Relaxed structures: TaNb4C5

A uniaxial stress strained TaNb4C5 along [010]. Positive strain is tensile. Indices refer to the conventional cell of the ordered crystal (C2/m). On the cubic axes of the simpler crystal in which Nb and Ta aren't told apart, [010] is of the type <110>. The atoms and the rest of the lattice relaxed, so that the only stress is the imposed one.

TaNb4C5 (C2/m), -3% uniaxial strain along [010], relaxed in PBEsol (VASP):
{"group": "C2/m", "cell": {"a": 10.546, "b": 3.049, "c": 7.777, "beta": 119.97}, "sites": [["C", "2b", 0, 0.5, 0], ["C", "4i", 0.0994, 0, 0.4014], ["C", "4i", 0.1989, 0.5, 0.7983], ["Nb", "4i", 0.1008, 0, 0.9023], ["Nb", "4i", 0.1979, 0.5, 0.2983], ["Ta", "2d", 0, 0.5, 0.5]]}

TaNb4C5 (C2/m), -1.5% uniaxial strain along [010], relaxed in PBEsol (VASP):
{"group": "C2/m", "cell": {"a": 10.489, "b": 3.096, "c": 7.741, "beta": 119.72}, "sites": [["C", "2b", 0, 0.5, 0], ["C", "4i", 0.0994, 0, 0.4014], ["C", "4i", 0.1989, 0.5, 0.7983], ["Nb", "4i", 0.1008, 0, 0.9022], ["Nb", "4i", 0.1979, 0.5, 0.2982], ["Ta", "2d", 0, 0.5, 0.5]]}

TaNb4C5 (C2/m), +1.5% uniaxial strain along [010], relaxed in PBEsol (VASP):
{"group": "C2/m", "cell": {"a": 10.38, "b": 3.191, "c": 7.672, "beta": 119.3}, "sites": [["C", "2b", 0, 0.5, 0], ["C", "4i", 0.0993, 0, 0.4015], ["C", "4i", 0.1989, 0.5, 0.7982], ["Nb", "4i", 0.1009, 0, 0.9021], ["Nb", "4i", 0.198, 0.5, 0.2979], ["Ta", "2d", 0, 0.5, 0.5]]}

TaNb4C5 (C2/m), +3% uniaxial strain along [010], relaxed in PBEsol (VASP):
{"group": "C2/m", "cell": {"a": 10.332, "b": 3.238, "c": 7.64, "beta": 119.13}, "sites": [["C", "2b", 0, 0.5, 0], ["C", "4i", 0.0993, 0, 0.4016], ["C", "4i", 0.1989, 0.5, 0.7983], ["Nb", "4i", 0.1007, 0, 0.902], ["Nb", "4i", 0.1981, 0.5, 0.2979], ["Ta", "2d", 0, 0.5, 0.5]]}

TaNb4C5 (C2/m), +3% uniaxial strain along [010], other dimensions held, relaxed in PBEsol (VASP):
{"group": "C2/m", "cell": {"a": 10.433, "b": 3.238, "c": 7.706, "beta": 119.5}, "sites": [["C", "2b", 0, 0.5, 0], ["C", "4i", 0.0992, 0, 0.4017], ["C", "4i", 0.1989, 0.5, 0.7982], ["Nb", "4i", 0.1007, 0, 0.9022], ["Nb", "4i", 0.1978, 0.5, 0.2978], ["Ta", "2d", 0, 0.5, 0.5]]}
